Relaxed structures: CoPSe

Films of CoPSe were cut with (010) or (100) faces. Each has the bulk's composition, and bare surfaces. The in-plane lattice was held at the bulk's, and all atoms relaxed.

CoPSe (Pca21), relaxed in PBEsol:
{"group": "Pca2_1", "cell": {"a": 5.516, "b": 5.545, "c": 5.506}, "sites": [["Co", "4a", 0.0122, 0.2354, 0.9998], ["P", "4a", 0.1228, 0.1207, 0.3726], ["Se", "4a", 0.1195, 0.635, 0.1142]]}

CoPSe (Pca21), relaxed in r2SCAN+rVV10:
{"group": "Pca2_1", "cell": {"a": 5.56, "b": 5.595, "c": 5.549}, "sites": [["Co", "4a", 0.0124, 0.2343, 0.9995], ["P", "4a", 0.1204, 0.1227, 0.3747], ["Se", "4a", 0.1179, 0.6365, 0.1124]]}

The (010) surface of CoPSe (Pca21), 11.1 Å film, relaxed in HSE06:
24
Lattice="5.5493 0 0 0 5.5559 0 0 0 22.5938" pbc="T T F"
Se 2.094 3.39 6.415
Se 4.869 4.944 6.415
Co 2.79 0.023 7.264
Co 0.015 2.755 7.264
P 0.666 0.649 7.787
P 3.441 2.129 7.787
P 0.726 3.448 9.193
P 3.5 4.886 9.193
Co 2.795 2.835 9.816
Co 0.021 5.499 9.816
Se 2.176 0.646 10.516
Se 4.951 2.132 10.516
Se 2.176 3.424 12.078
Se 4.951 4.91 12.078
Co 2.795 0.057 12.778
Co 0.021 2.721 12.778
P 0.726 0.67 13.401
P 3.5 2.108 13.401
P 0.666 3.427 14.806
P 3.441 4.907 14.806
Co 2.79 2.801 15.33
Co 0.015 5.533 15.33
Se 2.094 0.612 16.178
Se 4.869 2.166 16.178

The (010) surface of CoPSe (Pca21), 11.1 Å film, relaxed in PBEsol:
24
Lattice="5.5056 0 0 0 5.5164 0 0 0 22.5938" pbc="T T F"
Se 2.032 3.42 6.455
Se 4.785 4.855 6.455
Co 2.757 0.028 7.311
Co 0.004 2.73 7.311
P 0.673 0.662 7.81
P 3.425 2.096 7.81
P 0.754 3.438 9.198
P 3.507 4.836 9.198
Co 2.783 2.825 9.821
Co 0.031 5.45 9.821
Se 2.159 0.658 10.541
Se 4.912 2.1 10.541
Se 2.159 3.417 12.053
Se 4.912 4.858 12.053
Co 2.783 0.067 12.773
Co 0.031 2.691 12.773
P 0.754 0.68 13.396
P 3.507 2.078 13.396
P 0.673 3.42 14.784
P 3.425 4.855 14.784
Co 2.757 2.786 15.283
Co 0.004 5.488 15.283
Se 2.032 0.662 16.138
Se 4.785 2.097 16.138

The (010) surface of CoPSe (Pca21), 11.1 Å film, relaxed in r2SCAN:
24
Lattice="5.566 0 0 0 5.5774 0 0 0 22.5938" pbc="T T F"
Se 2.086 3.416 6.383
Se 4.869 4.951 6.383
Co 2.803 0.031 7.265
Co 0.02 2.758 7.265
P 0.675 0.652 7.758
P 3.458 2.137 7.758
P 0.734 3.461 9.183
P 3.517 4.905 9.183
Co 2.803 2.859 9.79
Co 0.02 5.507 9.79
Se 2.181 0.657 10.518
Se 4.964 2.132 10.518
Se 2.181 3.446 12.076
Se 4.964 4.921 12.076
Co 2.803 0.071 12.803
Co 0.02 2.718 12.803
P 0.734 0.672 13.411
P 3.517 2.116 13.411
P 0.675 3.441 14.835
P 3.458 4.925 14.835
Co 2.803 2.82 15.329
Co 0.02 5.546 15.329
Se 2.086 0.627 16.211
Se 4.869 2.162 16.211

The (010) surface of CoPSe (Pca21), 11.1 Å film, relaxed in r2SCAN+rVV10:
24
Lattice="5.5492 0 0 0 5.5605 0 0 0 22.5938" pbc="T T F"
Se 2.081 3.405 6.392
Se 4.856 4.936 6.392
Co 2.796 0.031 7.273
Co 0.021 2.749 7.273
P 0.676 0.651 7.771
P 3.451 2.13 7.771
P 0.731 3.452 9.189
P 3.506 4.889 9.189
Co 2.793 2.85 9.799
Co 0.018 5.491 9.799
Se 2.17 0.656 10.524
Se 4.945 2.124 10.524
Se 2.17 3.437 12.07
Se 4.945 4.904 12.07
Co 2.793 0.07 12.795
Co 0.018 2.711 12.795
P 0.731 0.672 13.404
P 3.506 2.108 13.404
P 0.676 3.431 14.823
P 3.451 4.91 14.823
Co 2.796 2.811 15.321
Co 0.021 5.529 15.321
Se 2.081 0.625 16.202
Se 4.856 2.155 16.202

The (100) surface of CoPSe (Pca21), 11.0 Å film, relaxed in HSE06:
24
Lattice="5.5899 0 0 0 5.5493 0 0 0 22.6294" pbc="T T F"
Se 3.5 2.159 6.45
P 0.567 0.802 6.645
Co 1.356 2.734 7.241
Co 4.264 0.044 7.324
Se 2.035 4.93 7.704
P 4.871 3.447 7.801
P 4.943 0.685 9.26
Se 2.056 2.146 9.303
Co 4.289 2.763 9.87
Co 1.352 5.528 9.974
P 0.711 3.445 10.595
Se 3.595 4.91 10.564
P 0.711 0.671 12.034
Se 3.595 2.136 12.066
Co 1.352 2.753 12.655
Co 4.289 5.537 12.76
Se 2.056 4.92 13.326
P 4.943 3.46 13.37
P 4.871 0.672 14.828
Se 2.035 2.155 14.925
Co 4.264 2.819 15.306
Co 1.356 5.509 15.388
P 0.567 3.576 15.984
Se 3.5 4.934 16.179

The (100) surface of CoPSe (Pca21), 11.0 Å film, relaxed in PBEsol:
24
Lattice="5.5453 0 0 0 5.5056 0 0 0 22.6294" pbc="T T F"
Se 3.437 2.111 6.463
P 0.527 0.863 6.744
Co 1.346 2.72 7.27
Co 4.225 0.04 7.354
Se 2.044 4.869 7.695
P 4.853 3.433 7.824
P 4.926 0.699 9.273
Se 2.066 2.11 9.306
Co 4.263 2.734 9.877
Co 1.339 5.475 9.997
P 0.696 3.425 10.617
Se 3.549 4.85 10.581
P 0.696 0.672 12.012
Se 3.549 2.097 12.049
Co 1.339 2.722 12.633
Co 4.263 5.487 12.752
Se 2.066 4.863 13.323
P 4.926 3.452 13.356
P 4.853 0.68 14.805
Se 2.044 2.116 14.934
Co 4.225 2.793 15.276
Co 1.346 5.472 15.359
P 0.527 3.616 15.885
Se 3.437 4.864 16.166

The (100) surface of CoPSe (Pca21), 11.0 Å film, relaxed in r2SCAN:
24
Lattice="5.615 0 0 0 5.566 0 0 0 22.6294" pbc="T T F"
Se 3.501 2.158 6.424
P 0.561 0.841 6.663
Co 1.363 2.736 7.229
Co 4.303 0.05 7.321
Se 2.067 4.933 7.641
P 4.907 3.464 7.777
P 4.965 0.69 9.263
Se 2.069 2.145 9.291
Co 4.317 2.768 9.854
Co 1.337 5.539 9.987
P 0.705 3.453 10.593
Se 3.595 4.916 10.566
P 0.705 0.67 12.037
Se 3.595 2.133 12.064
Co 1.337 2.756 12.642
Co 4.317 5.551 12.775
Se 2.069 4.928 13.339
P 4.965 3.473 13.366
P 4.907 0.681 14.853
Se 2.067 2.15 14.989
Co 4.303 2.833 15.309
Co 1.363 5.519 15.4
P 0.561 3.624 15.966
Se 3.501 4.941 16.206

The (100) surface of CoPSe (Pca21), 11.0 Å film, relaxed in r2SCAN+rVV10:
24
Lattice="5.5956 0 0 0 5.5492 0 0 0 22.6294" pbc="T T F"
Se 3.488 2.152 6.429
P 0.56 0.837 6.669
Co 1.359 2.731 7.237
Co 4.285 0.048 7.327
Se 2.061 4.919 7.658
P 4.891 3.454 7.787
P 4.948 0.689 9.266
Se 2.064 2.138 9.294
Co 4.299 2.759 9.859
Co 1.336 5.522 9.989
P 0.703 3.444 10.597
Se 3.581 4.9 10.57
P 0.703 0.67 12.033
Se 3.581 2.125 12.06
Co 1.336 2.747 12.64
Co 4.299 5.533 12.77
Se 2.064 4.912 13.335
P 4.948 3.463 13.363
P 4.891 0.68 14.842
Se 2.061 2.144 14.971
Co 4.285 2.823 15.302
Co 1.359 5.505 15.392
P 0.56 3.612 15.961
Se 3.488 4.927 16.2
